Tetragonal TaCoGe from first principles

TaCoGe was modelled from TaCoGe (F-43m) by rearranging the Ge and Ta atoms into a pattern of space group P4222.

r2SCAN: meta-GGA DFT (VASP), gave the structure
PBEsol: plane-wave DFT (VASP), relaxed for itself
MACE-MPA-0: machine-learned potential, relaxed for itself
HLE17: meta-GGA DFT (VASP), at the r2SCAN geometry

Computing times, on virtual CPUs of a shared Intel Xeon server
Method | k-points | One run
r2SCAN (VASP) | 6×6×6 | not given
r2SCAN (GPAW) | 6×6×6 | 4.1 min on 8 CPUs
PBEsol (VASP) | 6×6×6 | not given
HLE17 (VASP) | 6×6×6 | not given
HSE06 (VASP) | 4×4×4 | not given
MACE-MPA-0 | n/a | under 1 s on 1 CPU
One run is the wall time to compute the 12-atom cell from scratch, at fixed geometry with those k-points, plus any analysis of its bands, orbitals and charges, which differs between methods.

The properties listed below are for a state with no moment on Co. HLE17 is the meta-GGA TPSS with its exchange raised by a quarter and its correlation halved, for band gaps. The density of states is a broadened average over interpolated bands, and can be 20% or more from the value at the Fermi level itself.

data_TaCoGe
_symmetry_space_group_name_H-M 'P4222'
_symmetry_Int_Tables_number 93
_cell_length_a 5.749
_cell_length_b 5.749
_cell_length_c 5.783
_cell_angle_alpha 90
_cell_angle_beta 90
_cell_angle_gamma 90
loop_
_atom_site_label
_atom_site_fract_x
_atom_site_fract_y
_atom_site_fract_z
Co1 0.2447 0.2447 0.25
Ge1 0 0.5 0
Ge2 0.5 0.5 0
Ta1 0 0 0
Ta2 0.5 0 0

Property | r2SCAN | PBEsol | MACE-MPA-0 | HLE17
Formation energy (eV/atom) | −0.024 | −0.118 | −0.075 | n/a
Volume per atom (Å³) | 15.93 | 15.71 | 16.11 | n/a
Bulk modulus (GPa) | n/a | n/a | 158 | n/a
Density of states within 0.4 eV of E_F (states/eV per atom) | 0.49 | 0.59 | n/a | 0.70

It has no band gap in r2SCAN, and the states at the Fermi level are mainly Ta d and Co d.

At 0 K, MACE-MPA-0 finds no imaginary vibration at the zone centre. In r2SCAN another ordering, of space group F-43m, lies 464 meV/atom lower.